Relaxed structures: TiMoS3Se

In TiMoS3Se, one Ti atom in 4 was replaced by Nb or Bi. All runs used one cell of 24 atoms, in which the atoms and the lattice relaxed.

Nb substituting for Ti in TiMoS3Se (P3m1), 1 in 4, relaxed in r2SCAN+D3(BJ) (VASP):
{"group": "P3m1", "cell": {"a": 6.545, "c": 12.401}, "sites": [["Mo", "1c", "2/3", "1/3", 0.7463], ["Mo", "3d", 0.1667, 0.3333, 0.7464], ["Nb", "1a", 0, 0, 0.2576], ["S", "1a", 0, 0, 0.6237], ["S", "1a", 0, 0, 0.8692], ["S", "1c", "2/3", "1/3", 0.3789], ["S", "3d", 0.0001, 0.5, 0.6237], ["S", "3d", 0.1676, 0.3351, 0.3795], ["S", "3d", 0.5001, 0.0001, 0.8691], ["Se", "1c", "2/3", "1/3", 0.1233], ["Se", "3d", 0.1686, 0.3373, 0.1208], ["Ti", "3d", 0.5004, 0.0007, 0.2608]]}

Nb substituting for Ti in TiMoS3Se (P3m1), 1 in 4, relaxed in PBE+D3(BJ) (VASP):
{"group": "P3m1", "cell": {"a": 6.483, "c": 12.159}, "sites": [["Mo", "1c", "2/3", "1/3", 0.7462], ["Mo", "3d", 0.1667, 0.3333, 0.7464], ["Nb", "1a", 0, 0, 0.2564], ["S", "1a", 0, 0, 0.6202], ["S", "1a", 0, 0, 0.8727], ["S", "1c", "2/3", "1/3", 0.3832], ["S", "3d", 0.0002, 0.5001, 0.6202], ["S", "3d", 0.1675, 0.3349, 0.3832], ["S", "3d", 0.5001, 0.0002, 0.8725], ["Se", "1c", "2/3", "1/3", 0.1192], ["Se", "3d", 0.1695, 0.339, 0.1163], ["Ti", "3d", 0.5005, 0.001, 0.2622]]}

Bi substituting for Ti in TiMoS3Se (P3m1), 1 in 4, relaxed in r2SCAN+D3(BJ) (VASP):
{"group": "P3m1", "cell": {"a": 6.632, "c": 12.496}, "sites": [["Bi", "1a", 0, 0, 0.2591], ["Mo", "1c", "2/3", "1/3", 0.7459], ["Mo", "3d", 0.1666, 0.3333, 0.7458], ["S", "1a", 0, 0, 0.6249], ["S", "1a", 0, 0, 0.8668], ["S", "1c", "2/3", "1/3", 0.3771], ["S", "3d", 0.1848, 0.3695, 0.3857], ["S", "3d", 0.5002, 0.0004, 0.8666], ["S", "3d", 0.5002, 0.0005, 0.6251], ["Se", "1c", "2/3", "1/3", 0.126], ["Se", "3d", 0.1867, 0.3734, 0.1146], ["Ti", "3d", 0, 0.5, 0.2622]]}

Bi substituting for Ti in TiMoS3Se (P3m1), 1 in 4, relaxed in PBE+D3(BJ) (VASP):
{"group": "P3m1", "cell": {"a": 6.559, "c": 12.303}, "sites": [["Bi", "1a", 0, 0, 0.2615], ["Mo", "1c", "2/3", "1/3", 0.7456], ["Mo", "3d", 0.1666, 0.3332, 0.7454], ["S", "1a", 0, 0, 0.6214], ["S", "1a", 0, 0, 0.8696], ["S", "1c", "2/3", "1/3", 0.3811], ["S", "3d", 0.1861, 0.3723, 0.3905], ["S", "3d", 0.5003, 0.0005, 0.8692], ["S", "3d", 0.5004, 0.0007, 0.6218], ["Se", "1c", "2/3", "1/3", 0.1219], ["Se", "3d", 0.188, 0.3759, 0.1096], ["Ti", "3d", 0.5004, 0.0009, 0.2631]]}
